Relaxed structures: PtNiSi2

A uniaxial stress strained PtNiSi2 along [100]. Positive strain is tensile. The atoms and the rest of the lattice relaxed, so that the only stress is the imposed one.

PtNiSi2 (P4mm), relaxed in r2SCAN (VASP):
{"group": "P4mm", "cell": {"a": 3.288, "c": 4.833}, "sites": [["Ni", "1b", 0.5, 0.5, 0.3256], ["Pt", "1a", 0, 0, 0.6599], ["Si", "1a", 0, 0, 0.1638], ["Si", "1b", 0.5, 0.5, 0.8507]]}

PtNiSi2 (P4mm), relaxed in r2SCAN+rVV10 (VASP):
{"group": "P4mm", "cell": {"a": 3.279, "c": 4.829}, "sites": [["Ni", "1b", 0.5, 0.5, 0.3262], ["Pt", "1a", 0, 0, 0.6592], ["Si", "1a", 0, 0, 0.1635], ["Si", "1b", 0.5, 0.5, 0.8512]]}

PtNiSi2 (P4mm), relaxed in rev-vdW-DF2 (CP2K):
{"group": "P4mm", "cell": {"a": 3.311, "c": 4.876}, "sites": [["Ni", "1b", 0.5, 0.5, 0.3244], ["Pt", "1a", 0, 0, 0.6617], ["Si", "1a", 0, 0, 0.1671], ["Si", "1b", 0.5, 0.5, 0.8468]]}

PtNiSi2 (P4mm), +1% uniaxial strain along [100], relaxed in r2SCAN (VASP):
{"group": "Pmm2", "cell": {"a": 3.266, "b": 3.321, "c": 4.828}, "sites": [["Ni", "1d", 0.5, 0.5, 0.6742], ["Pt", "1a", 0, 0, 0.34], ["Si", "1a", 0, 0, 0.8362], ["Si", "1d", 0.5, 0.5, 0.1496]]}

PtNiSi2 (P4mm), +1% uniaxial strain along [100], relaxed in PBEsol (VASP):
{"group": "Pmm2", "cell": {"a": 3.239, "b": 3.299, "c": 4.846}, "sites": [["Ni", "1d", 0.5, 0.5, 0.6735], ["Pt", "1a", 0, 0, 0.3414], ["Si", "1a", 0, 0, 0.8362], ["Si", "1d", 0.5, 0.5, 0.1489]]}

PtNiSi2 (P4mm), +1% uniaxial strain along [100], relaxed in rev-vdW-DF2 (CP2K):
{"group": "Pmm2", "cell": {"a": 3.288, "b": 3.344, "c": 4.872}, "sites": [["Ni", "1d", 0.5, 0.5, 0.6755], ["Pt", "1a", 0, 0, 0.3382], ["Si", "1a", 0, 0, 0.8328], ["Si", "1d", 0.5, 0.5, 0.1535]]}

PtNiSi2 (P4mm), +2% uniaxial strain along [100], relaxed in r2SCAN (VASP):
{"group": "Pmm2", "cell": {"a": 3.24, "b": 3.354, "c": 4.827}, "sites": [["Ni", "1d", 0.5, 0.5, 0.6742], ["Pt", "1a", 0, 0, 0.3399], ["Si", "1a", 0, 0, 0.8362], ["Si", "1d", 0.5, 0.5, 0.1497]]}

PtNiSi2 (P4mm), +2% uniaxial strain along [100], relaxed in PBEsol (VASP):
{"group": "Pmm2", "cell": {"a": 3.21, "b": 3.331, "c": 4.847}, "sites": [["Ni", "1d", 0.5, 0.5, 0.6737], ["Pt", "1a", 0, 0, 0.3412], ["Si", "1a", 0, 0, 0.8361], ["Si", "1d", 0.5, 0.5, 0.1491]]}

PtNiSi2 (P4mm), +2% uniaxial strain along [100], relaxed in rev-vdW-DF2 (CP2K):
{"group": "Pmm2", "cell": {"a": 3.261, "b": 3.378, "c": 4.872}, "sites": [["Ni", "1d", 0.5, 0.5, 0.6756], ["Pt", "1a", 0, 0, 0.338], ["Si", "1a", 0, 0, 0.8327], ["Si", "1d", 0.5, 0.5, 0.1537]]}

PtNiSi2 (P4mm), +3% uniaxial strain along [100], relaxed in r2SCAN (VASP):
{"group": "Pmm2", "cell": {"a": 3.216, "b": 3.387, "c": 4.824}, "sites": [["Ni", "1d", 0.5, 0.5, 0.6741], ["Pt", "1a", 0, 0, 0.3398], ["Si", "1a", 0, 0, 0.836], ["Si", "1d", 0.5, 0.5, 0.15]]}

PtNiSi2 (P4mm), +3% uniaxial strain along [100], relaxed in PBEsol (VASP):
{"group": "Pmm2", "cell": {"a": 3.184, "b": 3.364, "c": 4.845}, "sites": [["Ni", "1d", 0.5, 0.5, 0.6736], ["Pt", "1a", 0, 0, 0.3411], ["Si", "1a", 0, 0, 0.8359], ["Si", "1d", 0.5, 0.5, 0.1493]]}

PtNiSi2 (P4mm), +3% uniaxial strain along [100], relaxed in r2SCAN+rVV10 (VASP):
{"group": "Pmm2", "cell": {"a": 3.205, "b": 3.378, "c": 4.822}, "sites": [["Ni", "1d", 0.5, 0.5, 0.6737], ["Pt", "1a", 0, 0, 0.3405], ["Si", "1a", 0, 0, 0.8363], ["Si", "1d", 0.5, 0.5, 0.1495]]}

PtNiSi2 (P4mm), +3% uniaxial strain along [100], relaxed in rev-vdW-DF2 (CP2K):
{"group": "Pmm2", "cell": {"a": 3.235, "b": 3.411, "c": 4.87}, "sites": [["Ni", "1d", 0.5, 0.5, 0.6755], ["Pt", "1a", 0, 0, 0.3379], ["Si", "1a", 0, 0, 0.8326], ["Si", "1d", 0.5, 0.5, 0.154]]}

PtNiSi2 (P4mm), +3% uniaxial strain along [100], other dimensions held, relaxed in r2SCAN (VASP):
{"group": "Pmm2", "cell": {"a": 3.288, "b": 3.387, "c": 4.833}, "sites": [["Ni", "1d", 0.5, 0.5, 0.6743], ["Pt", "1a", 0, 0, 0.3386], ["Si", "1a", 0, 0, 0.8352], ["Si", "1d", 0.5, 0.5, 0.152]]}

PtNiSi2 (P4mm), +3% uniaxial strain along [100], other dimensions held, relaxed in PBEsol (VASP):
{"group": "Pmm2", "cell": {"a": 3.266, "b": 3.364, "c": 4.848}, "sites": [["Ni", "1d", 0.5, 0.5, 0.6734], ["Pt", "1a", 0, 0, 0.3398], ["Si", "1a", 0, 0, 0.8352], ["Si", "1d", 0.5, 0.5, 0.1516]]}

PtNiSi2 (P4mm), +3% uniaxial strain along [100], other dimensions held, relaxed in rev-vdW-DF2 (CP2K):
{"group": "Pmm2", "cell": {"a": 3.311, "b": 3.411, "c": 4.876}, "sites": [["Ni", "1d", 0.5, 0.5, 0.6756], ["Pt", "1a", 0, 0, 0.3366], ["Si", "1a", 0, 0, 0.8317], ["Si", "1d", 0.5, 0.5, 0.1561]]}
